Crystal record: WNbTe4 (P21/m)

This crystal was modelled from WMoTe4 (P21/m; itself made from MoTe2 by substitution) by replacing Mo by Nb.

How was it computed?
VASP relaxed the cell in PBE+D3(BJ), with PBE PAW potentials (Nb_sv, Te, W_sv), a 450 eV cutoff, Gaussian smearing of 0.1 eV. That geometry also served for LAK (VASP).

Computing times, on virtual CPUs of a shared server
Method | k-points | One run
PBE+D3(BJ) (VASP) | 5×9×3 | 2.7 min on 4 CPUs
LAK (VASP) | 5×9×3 | 5.3 min on 8 CPUs
One run is the wall time to compute the 12-atom cell from scratch, at fixed geometry with those k-points, plus any analysis of its bands, orbitals and charges, which differs between methods.

The density of states is a broadened average over interpolated bands, and can be 20% or more from the value at the Fermi level itself.

Where are the atoms?
The crystal is monoclinic, P21/m (No. 11), with a = 6.457 Å, b = 3.489 Å, c = 13.207 Å, β = 94.1°. Its sites are Nb 2e (0.686, 1/4, 0.4950); Te 2e (0.588, 1/4, 0.1058), 2e (0.097, 3/4, 0.1577), 2e (0.444, 1/4, 0.6602), 2e (0.053, 1/4, 0.3873); W 2e (0.179, 1/4, 0.0084).

What does the calculation predict?
Property | Method and value
Formation energy (eV/atom) | PBE+D3(BJ) gives −0.254
Volume per atom (Å³) | PBE+D3(BJ) gives 24.73
Density of states within 0.4 eV of E_F (states/eV per atom) | PBE+D3(BJ) gives 0.40, LAK gives 0.35

It has no band gap in PBE+D3(BJ), and the states at the Fermi level are mainly Te p, Nb d and W d. Local-orbital optB88-vdW in the program CP2K disagrees on the volume per atom, giving 27.57 Å³.